Monoclinic Ag5In4Sn from first principles

Ag5In4Sn was modelled from Cu5In4Sn (Cm; itself made from In by substitution) by replacing Cu by Ag.

How was it computed?
We optimised the atoms and lattice with plane-wave r2SCAN in VASP, keeping the symmetry. For comparison we relaxed it with PBEsol (VASP) and the machine-learned potential PET-OMat-S.

Computing times, on virtual CPUs of a shared Intel Xeon server
Method | k-points | One run
r2SCAN (VASP) | 9×5×9 | not given
r2SCAN (GPAW) | 9×5×9 | 26 min on 8 CPUs
PBEsol (VASP) | 9×5×9 | not given
rSCAN (VASP) | 9×5×9 | not given
PET-OMat-S | n/a | under 1 s on 1 CPU
One run is the wall time to compute the 10-atom cell from scratch, at fixed geometry with those k-points, plus any analysis of its bands, orbitals and charges, which differs between methods.

The density of states is a broadened average over interpolated bands, and can be 20% or more from the value at the Fermi level itself.

What does the calculation predict?
Method | Formation energy (eV/atom) | Volume per atom (Å³) | Bulk modulus (GPa) | Density of states at E_F (states/eV per atom)
r2SCAN | 0.024 | 21.57 | n/a | 0.31
PBEsol | 0.000 | 20.82 | n/a | 0.33
PET-OMat-S | 0.000 | 22.38 | 52 | n/a

It has no band gap in r2SCAN.

What is known of its stability?
At 0 K, PET-OMat-S finds no imaginary vibration in a supercell of 80 atoms. In r2SCAN it is unstable against its elements.

Where are the atoms?
The crystal is monoclinic, Cm (No. 8), with a = 19.450 Å, b = 3.071 Å, c = 7.226 Å, β = 91.8°. Its sites are Ag 2a (0.3131, 0, 0.383), 2a (0.2877, 0, 0.786), 2a (0.7019, 0, 0.529), 2a (0.1408, 0, 0.823), 2a (0.4660, 0, 0.290); In 2a (0.8689, 0, 0.063), 2a (0.7048, 0, 0.127), 2a (0.0797, 0, 0.441), 2a (0.5219, 0, 0.926); Sn 2a (0.9152, 0, 0.633).